Relaxed structures: BaSrZr2O6

Biaxial strain was applied to BaSrZr2O6 in the (110) plane. Positive strain is tensile. The atoms and the rest of the lattice relaxed, so that the only stress is the imposed one.

BaSrZr2O6 (P4/mmm), unstable to distortion according to a learned potential, relaxed in PBE (VASP):
{"group": "P4/mmm", "cell": {"a": 4.205, "c": 8.41}, "sites": [["Ba", "1a", 0, 0, 0], ["O", "1c", 0.5, 0.5, 0], ["O", "1d", 0.5, 0.5, 0.5], ["O", "4i", 0, 0.5, 0.2569], ["Sr", "1b", 0, 0, 0.5], ["Zr", "2h", 0.5, 0.5, 0.2535]]}

BaSrZr2O6 (P4/mmm), -0.8% biaxial strain in the (110) plane, relaxed in PBE (VASP):
{"group": "Cmmm", "cell": {"a": 5.9, "b": 5.98, "c": 8.343}, "sites": [["Ba", "2a", 0, 0, 0], ["O", "2b", 0, 0.5, 0], ["O", "2c", 0, 0.5, 0.5], ["O", "8m", 0.25, 0.25, 0.2569], ["Sr", "2d", 0, 0, 0.5], ["Zr", "4l", 0, 0.5, 0.2534]]}

BaSrZr2O6 (P4/mmm), -1.6% biaxial strain in the (110) plane, relaxed in PBE (VASP):
{"group": "Cmmm", "cell": {"a": 5.852, "b": 6.013, "c": 8.275}, "sites": [["Ba", "2a", 0, 0, 0], ["O", "2b", 0, 0.5, 0], ["O", "2c", 0, 0.5, 0.5], ["O", "8m", 0.25, 0.25, 0.257], ["Sr", "2d", 0, 0, 0.5], ["Zr", "4l", 0, 0.5, 0.2532]]}

BaSrZr2O6 (P4/mmm), -2.4% biaxial strain in the (110) plane, relaxed in PBE (VASP):
{"group": "Cmmm", "cell": {"a": 5.804, "b": 6.047, "c": 8.208}, "sites": [["Ba", "2a", 0, 0, 0], ["O", "2b", 0, 0.5, 0], ["O", "2c", 0, 0.5, 0.5], ["O", "8m", 0.25, 0.25, 0.257], ["Sr", "2d", 0, 0, 0.5], ["Zr", "4l", 0, 0.5, 0.2531]]}

BaSrZr2O6 (P4/mmm), -2.4% biaxial strain in the (110) plane, other dimensions held, relaxed in PBE (VASP):
{"group": "Cmmm", "cell": {"a": 5.804, "b": 5.947, "c": 8.208}, "sites": [["Ba", "2a", 0, 0, 0], ["O", "2b", 0, 0.5, 0], ["O", "2c", 0, 0.5, 0.5], ["O", "8m", 0.25, 0.25, 0.2573], ["Sr", "2d", 0, 0, 0.5], ["Zr", "4l", 0, 0.5, 0.2531]]}
